Relaxed structures: Zr6PdIn

In Zr6PdIn, one In atom in 4 was replaced by Zn, Cd or Pb. All runs used one cell of 32 atoms, in which the atoms and the lattice relaxed.

Zr6PdIn (Pm-3), relaxed in PBEsol:
{"group": "Pm-3", "cell": {"a": 5.482}, "sites": [["In", "1b", 0.5, 0.5, 0.5], ["Pd", "1a", 0, 0, 0], ["Zr", "6g", 0, 0.2448, 0.5]]}

Zr6PdIn (Pm-3), relaxed in r2SCAN+SOC:
{"group": "Pm-3", "cell": {"a": 5.55}, "sites": [["In", "1b", 0.5, 0.5, 0.5], ["Pd", "1a", 0, 0, 0], ["Zr", "6g", 0, 0.2441, 0.5]]}

Zr6PdIn (Pm-3), relaxed in HSE06:
{"group": "Pm-3", "cell": {"a": 5.551}, "sites": [["In", "1b", 0.5, 0.5, 0.5], ["Pd", "1a", 0, 0, 0], ["Zr", "6g", 0, 0.243, 0.5]]}

Zr6PdIn (Pm-3), relaxed in HSE12s:
{"group": "Pm-3", "cell": {"a": 5.557}, "sites": [["In", "1b", 0.5, 0.5, 0.5], ["Pd", "1a", 0, 0, 0], ["Zr", "6g", 0, 0.2433, 0.5]]}

Zn substituting for In in Zr6PdIn (Pm-3), 1 in 4, relaxed in r2SCAN:
{"group": "Im-3", "cell": {"a": 11.066}, "sites": [["In", "6b", 0, 0, 0.5], ["Pd", "8c", 0.25, 0.25, 0.25], ["Zn", "2a", 0, 0, 0], ["Zr", "24g", 0, 0.2465, 0.1267], ["Zr", "24g", 0, 0.2504, 0.3719]]}

Zn substituting for In in Zr6PdIn (Pm-3), 1 in 4, relaxed in PBEsol:
{"group": "Im-3", "cell": {"a": 10.929}, "sites": [["In", "6b", 0, 0, 0.5], ["Pd", "8c", 0.25, 0.25, 0.25], ["Zn", "2a", 0, 0, 0], ["Zr", "24g", 0, 0.2463, 0.1265], ["Zr", "24g", 0, 0.2504, 0.3723]]}

Zn substituting for In in Zr6PdIn (Pm-3), 1 in 4, relaxed in r2SCAN+SOC:
{"group": "Im-3", "cell": {"a": 11.063}, "sites": [["In", "6b", 0, 0, 0.5], ["Pd", "8c", 0.25, 0.25, 0.25], ["Zn", "2a", 0, 0, 0], ["Zr", "24g", 0, 0.2465, 0.1268], ["Zr", "24g", 0, 0.2504, 0.3719]]}

Zn substituting for In in Zr6PdIn (Pm-3), 1 in 4, relaxed in HSE06:
{"group": "Im-3", "cell": {"a": 11.069}, "sites": [["In", "6b", 0, 0, 0.5], ["Pd", "8c", 0.25, 0.25, 0.25], ["Zn", "2a", 0, 0, 0], ["Zr", "24g", 0, 0.247, 0.1275], ["Zr", "24g", 0, 0.2505, 0.3713]]}

Cd substituting for In in Zr6PdIn (Pm-3), 1 in 4, relaxed in r2SCAN:
{"group": "Im-3", "cell": {"a": 11.097}, "sites": [["Cd", "2a", 0, 0, 0], ["In", "6b", 0, 0, 0.5], ["Pd", "8c", 0.25, 0.25, 0.25], ["Zr", "24g", 0, 0.2496, 0.1277], ["Zr", "24g", 0, 0.25, 0.3721]]}

Cd substituting for In in Zr6PdIn (Pm-3), 1 in 4, relaxed in PBEsol:
{"group": "Im-3", "cell": {"a": 10.96}, "sites": [["Cd", "2a", 0, 0, 0], ["In", "6b", 0, 0, 0.5], ["Pd", "8c", 0.25, 0.25, 0.25], ["Zr", "24g", 0, 0.2496, 0.1274], ["Zr", "24g", 0, 0.25, 0.3725]]}

Cd substituting for In in Zr6PdIn (Pm-3), 1 in 4, relaxed in r2SCAN+SOC:
{"group": "Im-3", "cell": {"a": 11.094}, "sites": [["Cd", "2a", 0, 0, 0], ["In", "6b", 0, 0, 0.5], ["Pd", "8c", 0.25, 0.25, 0.25], ["Zr", "24g", 0, 0.2495, 0.1278], ["Zr", "24g", 0, 0.2501, 0.3721]]}

Cd substituting for In in Zr6PdIn (Pm-3), 1 in 4, relaxed in HSE06:
{"group": "Im-3", "cell": {"a": 11.097}, "sites": [["Cd", "2a", 0, 0, 0], ["In", "6b", 0, 0, 0.5], ["Pd", "8c", 0.25, 0.25, 0.25], ["Zr", "24g", 0, 0.2495, 0.1283], ["Zr", "24g", 0, 0.2502, 0.3715]]}

Pb substituting for In in Zr6PdIn (Pm-3), 1 in 4, relaxed in r2SCAN:
{"group": "Im-3", "cell": {"a": 11.112}, "sites": [["In", "6b", 0, 0, 0.5], ["Pb", "2a", 0, 0, 0], ["Pd", "8c", 0.25, 0.25, 0.25], ["Zr", "24g", 0, 0.2497, 0.372], ["Zr", "24g", 0, 0.2512, 0.1283]]}

Pb substituting for In in Zr6PdIn (Pm-3), 1 in 4, relaxed in PBEsol:
{"group": "Im-3", "cell": {"a": 10.974}, "sites": [["In", "6b", 0, 0, 0.5], ["Pb", "2a", 0, 0, 0], ["Pd", "8c", 0.25, 0.25, 0.25], ["Zr", "24g", 0, 0.2498, 0.3724], ["Zr", "24g", 0, 0.2512, 0.1281]]}

Pb substituting for In in Zr6PdIn (Pm-3), 1 in 4, relaxed in r2SCAN+SOC:
{"group": "Im-3", "cell": {"a": 11.108}, "sites": [["In", "6b", 0, 0, 0.5], ["Pb", "2a", 0, 0, 0], ["Pd", "8c", 0.25, 0.25, 0.25], ["Zr", "24g", 0, 0.2497, 0.372], ["Zr", "24g", 0, 0.2511, 0.1284]]}

Pb substituting for In in Zr6PdIn (Pm-3), 1 in 4, relaxed in HSE06:
{"group": "Im-3", "cell": {"a": 11.108}, "sites": [["In", "6b", 0, 0, 0.5], ["Pb", "2a", 0, 0, 0], ["Pd", "8c", 0.25, 0.25, 0.25], ["Zr", "24g", 0, 0.2497, 0.3715], ["Zr", "24g", 0, 0.2512, 0.1289]]}

Pb substituting for In in Zr6PdIn (Pm-3), 1 in 4, relaxed in HSE12s:
{"group": "Im-3", "cell": {"a": 11.122}, "sites": [["In", "6b", 0, 0, 0.5], ["Pb", "2a", 0, 0, 0], ["Pd", "8c", 0.25, 0.25, 0.25], ["Zr", "24g", 0, 0.2497, 0.3717], ["Zr", "24g", 0, 0.2511, 0.1287]]}
